Relaxed structures: Mo3ReS4Se4

The amount of Br in Mo3ReS4Se4 was varied, by putting it in place of one S atom (site 2 of 4) in cells of 24 and 12 atoms. In each cell the atoms and the lattice relaxed.

Mo3ReS4Se4 (Pm), relaxed in PBE+D3(BJ) (VASP):
{"group": "Pm", "cell": {"a": 5.543, "b": 3.193, "c": 12.457, "beta": 90.58}, "sites": [["Mo", "1a", 0.1751, 0, 0.7506], ["Mo", "1a", 0.8443, 0, 0.2493], ["Mo", "1b", 0.3454, 0.5, 0.2498], ["Re", "1b", 0.6352, 0.5, 0.7497], ["S", "1a", 0.1797, 0, 0.3719], ["S", "1a", 0.8204, 0, 0.6333], ["S", "1b", 0.3251, 0.5, 0.8784], ["S", "1b", 0.6744, 0.5, 0.1267], ["Se", "1a", 0.1757, 0, 0.111], ["Se", "1a", 0.826, 0, 0.8849], ["Se", "1b", 0.3161, 0.5, 0.6058], ["Se", "1b", 0.6824, 0.5, 0.3886]]}

Mo3ReS4Se4 (Pm), relaxed in r2SCAN+rVV10 (VASP):
{"group": "Pm", "cell": {"a": 5.608, "b": 3.228, "c": 12.808, "beta": 90.59}, "sites": [["Mo", "1a", 0.1751, 0, 0.7505], ["Mo", "1a", 0.8454, 0, 0.2495], ["Mo", "1b", 0.3461, 0.5, 0.2496], ["Re", "1b", 0.6336, 0.5, 0.75], ["S", "1a", 0.1809, 0, 0.3673], ["S", "1a", 0.819, 0, 0.6384], ["S", "1b", 0.3243, 0.5, 0.873], ["S", "1b", 0.6755, 0.5, 0.1315], ["Se", "1a", 0.1763, 0, 0.1161], ["Se", "1a", 0.8246, 0, 0.8788], ["Se", "1b", 0.3162, 0.5, 0.6119], ["Se", "1b", 0.6829, 0.5, 0.3833]]}

Mo3ReS4Se4 (Pm), relaxed in LDA (SIESTA):
{"group": "Pm", "cell": {"a": 5.513, "b": 3.179, "c": 12.452, "beta": 90.57}, "sites": [["Mo", "1a", 0.1738, 0, 0.7508], ["Mo", "1a", 0.8462, 0, 0.2491], ["Mo", "1b", 0.3474, 0.5, 0.2496], ["Re", "1b", 0.6323, 0.5, 0.7498], ["S", "1a", 0.1818, 0, 0.371], ["S", "1a", 0.8174, 0, 0.6345], ["S", "1b", 0.3239, 0.5, 0.8778], ["S", "1b", 0.6766, 0.5, 0.1272], ["Se", "1a", 0.1778, 0, 0.1099], ["Se", "1a", 0.8252, 0, 0.8865], ["Se", "1b", 0.3132, 0.5, 0.6043], ["Se", "1b", 0.6843, 0.5, 0.3895]]}

Br substituting for S (site 2 of 4) in Mo3ReS4Se4 (Pm), 12.5% Br, relaxed in PBE+D3(BJ) (VASP):
24
Lattice="0 -6.4164 0 5.5288 -3.2082 0.0828 0.1872 3.2082 12.867" pbc="T T T"
Br 1.653 -4.812 1.137
Se 4.597 -6.345 1.734
Se 4.597 -3.28 1.734
S 1.931 -1.604 1.857
Mo 1.041 -3.351 3.288
Mo 1.041 0.142 3.288
Re 3.773 -1.604 3.386
Re 3.822 -4.812 3.586
S 4.744 -6.472 4.924
S 4.744 -3.153 4.924
Se 1.853 -1.604 4.997
Se 1.951 -4.812 5.155
Se 3.855 -4.812 7.901
Se 3.834 -1.604 7.908
S 1.067 -3.203 8.067
S 1.067 -0.005 8.067
Mo 4.73 -6.417 9.648
Mo 1.975 -4.812 9.589
Mo 4.73 -3.208 9.648
Mo 1.965 -1.604 9.614
S 3.787 -4.812 11.165
S 3.791 -1.604 11.161
Se 1.023 -3.229 11.31
Se 1.023 0.021 11.31

Br substituting for S (site 2 of 4) in Mo3ReS4Se4 (Pm), 12.5% Br, relaxed in LDA (SIESTA):
24
Lattice="0 -6.3902 0 5.4955 -3.1951 0.0898 0.2025 3.1951 12.8485" pbc="T T T"
Br 1.668 -4.793 1.164
Se 4.581 -6.325 1.715
Se 4.581 -3.261 1.715
S 1.917 -1.598 1.871
Mo 1.041 -3.345 3.285
Mo 1.041 0.15 3.285
Re 3.746 -1.598 3.384
Re 3.781 -4.793 3.577
S 4.703 -6.439 4.905
S 4.703 -3.146 4.905
Se 1.833 -1.598 5.013
Se 1.928 -4.793 5.18
Se 3.852 -4.793 7.88
Se 3.831 -1.598 7.885
S 1.08 -3.189 8.064
S 1.08 -0.006 8.064
Mo 4.718 -6.391 9.64
Mo 1.979 -4.793 9.579
Mo 4.718 -3.194 9.64
Mo 1.971 -1.598 9.603
S 3.779 -4.793 11.144
S 3.783 -1.598 11.143
Se 1.031 -3.214 11.31
Se 1.031 0.019 11.31

Br substituting for S (site 2 of 4) in Mo3ReS4Se4 (Pm), 25% Br, relaxed in PBE+D3(BJ) (VASP):
12
Lattice="0 -3.188 0 -5.5335 0 -0.1678 -0.3725 0 -13.0941" pbc="T T T"
Br -4.065 -1.594 -11.969
Se -1.185 0 -11.281
Mo -4.672 0 -9.859
Re -1.957 -1.594 -9.515
S -0.957 0 -8.113
Se -3.892 -1.594 -8.04
Se -1.988 -1.594 -5.165
S -4.763 0 -5.041
Mo -3.885 -1.594 -3.487
Mo -1.119 0 -3.409
S -2.085 -1.594 -1.906
Se -4.866 0 -1.787

Br substituting for S (site 2 of 4) in Mo3ReS4Se4 (Pm), 25% Br, relaxed in r2SCAN+rVV10 (VASP):
12
Lattice="0 -3.2226 0 -5.6074 0 -0.1616 -0.3548 0 -13.3597" pbc="T T T"
Br -4.136 -1.611 -12.158
Se -1.216 0 -11.461
Mo -4.771 0 -10.084
Re -1.905 -1.611 -9.693
Se -3.902 -1.611 -8.317
S -0.937 0 -8.3
Se -2.011 -1.611 -5.199
S -4.821 0 -5.077
Mo -3.929 -1.611 -3.538
Mo -1.124 0 -3.465
S -2.102 -1.611 -1.978
Se -4.917 0 -1.858

Br substituting for S (site 2 of 4) in Mo3ReS4Se4 (Pm), 25% Br, relaxed in LDA (SIESTA):
12
Lattice="0 -3.1719 0 -5.4986 0 -0.1679 -0.372 0 -13.0428" pbc="T T T"
Br -4.024 -1.586 -11.9
Se -1.171 0 -11.271
Mo -4.636 0 -9.82
Re -1.983 -1.586 -9.501
S -0.98 0 -8.114
Se -3.889 -1.586 -7.975
Se -1.965 -1.586 -5.159
S -4.725 0 -5.015
Mo -3.853 -1.586 -3.469
Mo -1.105 0 -3.389
S -2.066 -1.586 -1.896
Se -4.827 0 -1.756
